Relaxed structures: Ta2NbCN2

One point defect at a time was put into Ta2NbCN2: C vacancy; Nb vacancy; Ta vacancy (3-fold site). The perfect cell has 36 atoms. Its lattice was held, and the atoms relaxed.

Ta2NbCN2 (P1), relaxed in PBE:
36
Lattice="-5.8697 2.5667 4.5488 5.8697 5.2997 0.0003 -5.8697 2.733 -4.5485" pbc="T T T"
Ta -5.872 2.753 -4.513
Ta -4.402 5.348 -3.031
Ta -1.467 5.348 -3.031
N -2.935 6.95 -2.795
N 0 6.95 -2.795
C -8.804 4.3 -1.783
C -5.87 4.3 -1.783
C -2.935 4.3 -1.783
C 0 4.3 -1.783
Nb -4.401 2.684 -1.523
Nb -1.467 2.684 -1.523
Nb -4.401 7.983 -1.522
Nb -1.467 7.983 -1.522
N -2.935 2.062 0
N 0 2.062 0
Ta -8.807 5.32 0.035
Ta -5.872 5.32 0.035
Ta -2.937 5.32 0.035
Ta -0.002 5.32 0.035
Ta 2.933 5.32 0.035
N -8.804 7.362 0
N -5.869 7.362 0
N -2.935 7.362 0
N 0 7.362 0
Ta -4.402 2.616 1.517
Ta -1.467 2.616 1.517
Ta -4.402 7.915 1.517
Ta -1.467 7.915 1.517
N -8.804 4.217 1.754
N -5.869 4.217 1.754
N -2.935 4.217 1.754
N 0 4.217 1.754
C -2.935 6.867 2.766
C 0 6.867 2.766
Nb -4.401 5.25 3.026
Nb -1.467 5.25 3.026

A neutral C vacancy in Ta2NbCN2 (P1), 36-atom cell, relaxed in PBE:
35
Lattice="-5.8697 2.5667 4.5488 5.8697 5.2997 0.0003 -5.8697 2.733 -4.5485" pbc="T T T"
Ta -5.863 2.758 -4.504
Ta -4.366 5.352 -3.057
Ta -1.462 5.342 -3.014
N -2.94 6.936 -2.795
N 0.002 6.972 -2.771
C -8.792 4.297 -1.794
C -2.943 4.29 -1.804
C 0.002 4.316 -1.753
Nb -4.374 2.66 -1.532
Nb -1.467 2.703 -1.521
Nb -4.399 7.984 -1.516
Nb -1.501 7.958 -1.524
N -2.941 2.071 -0.011
N 0.002 2.069 0.036
Ta -8.783 5.318 0.031
Ta -5.869 5.302 -0.006
Ta -2.951 5.312 0.021
Ta 2.929 5.324 0.042
N -5.87 7.326 0.026
N -8.797 7.365 -0.005
N -2.937 7.355 -0.006
N -0.002 7.409 -0.024
Ta -0.004 5.327 0.059
Ta -4.405 2.621 1.518
Ta -1.507 2.627 1.494
Ta -4.4 7.912 1.533
Ta -1.471 7.919 1.511
N -2.937 4.214 1.744
N -5.873 4.259 1.731
N -8.798 4.212 1.752
N 0 4.163 1.794
C -2.935 6.872 2.773
C -0.001 6.866 2.761
Nb -1.47 5.245 3.027
Nb -4.4 5.265 3.028

A neutral Nb vacancy in Ta2NbCN2 (P1), 36-atom cell, relaxed in PBE:
35
Lattice="-5.8697 2.5667 4.5488 5.8697 5.2997 0.0003 -5.8697 2.733 -4.5485" pbc="T T T"
Ta -5.888 2.748 -4.485
Ta -1.474 5.344 -3.07
Ta -4.404 5.368 -3.007
N -0.047 6.887 -2.845
N -2.898 6.97 -2.797
C -8.776 4.291 -1.76
C -0.017 4.299 -1.801
C -5.881 4.362 -1.787
C -2.914 4.369 -1.786
Nb -1.589 2.688 -1.527
Nb -4.367 7.994 -1.528
Nb -1.338 7.988 -1.525
N -0.016 2.078 0.01
Ta -5.893 5.321 0.031
Ta -2.918 5.314 0.028
Ta -0.029 5.328 0.043
N -2.906 7.347 -0.021
N -8.833 7.372 0.003
N -5.853 7.352 -0.03
N -2.886 2.044 0.063
Ta -8.785 5.311 0.064
Ta 2.961 5.347 0.051
N -0.048 7.328 0.063
Ta -4.404 2.57 1.473
Ta -1.465 2.636 1.536
Ta -1.469 7.881 1.534
Ta -4.402 7.966 1.489
N -8.756 4.158 1.701
N -5.879 4.194 1.747
N -2.967 4.202 1.752
N 0.004 4.242 1.755
C -2.963 6.873 2.766
C 0.015 6.861 2.798
Nb -4.435 5.251 3.023
Nb -1.473 5.251 3.023

A neutral Ta vacancy (3-fold site) in Ta2NbCN2 (P1), 36-atom cell, relaxed in PBE:
35
Lattice="-5.8697 2.5667 4.5488 5.8697 5.2997 0.0003 -5.8697 2.733 -4.5485" pbc="T T T"
Ta -1.444 5.339 -3.022
Ta -4.426 5.358 -3.037
N -2.907 6.958 -2.813
N -0.006 6.908 -2.692
C -8.824 4.301 -1.783
C -5.868 4.289 -1.806
C -2.939 4.292 -1.796
C -0.001 4.297 -1.789
Nb -4.427 2.676 -1.513
Nb -1.442 2.701 -1.527
Nb -4.41 7.963 -1.53
Nb -1.44 7.983 -1.506
N -2.907 2.043 -0.002
N -0.006 2.171 0.006
Ta -8.713 5.319 0.036
Ta -5.897 5.322 0.041
Ta -2.98 5.314 0.026
Ta 2.861 5.323 0.043
N -8.822 7.353 -0.002
N -5.865 7.398 0.008
N -2.939 7.359 0.003
N 0.002 7.39 0.001
Ta 0.025 5.327 0.053
Ta -4.408 2.62 1.498
Ta -1.443 2.627 1.525
Ta -4.423 7.912 1.537
Ta -1.46 7.931 1.495
N -8.821 4.221 1.747
N -5.866 4.201 1.789
N -2.939 4.222 1.752
N 0.003 4.205 1.783
C -0.006 6.767 2.6
C -2.908 6.883 2.79
Nb -1.456 5.222 3.028
Nb -4.423 5.272 3.03
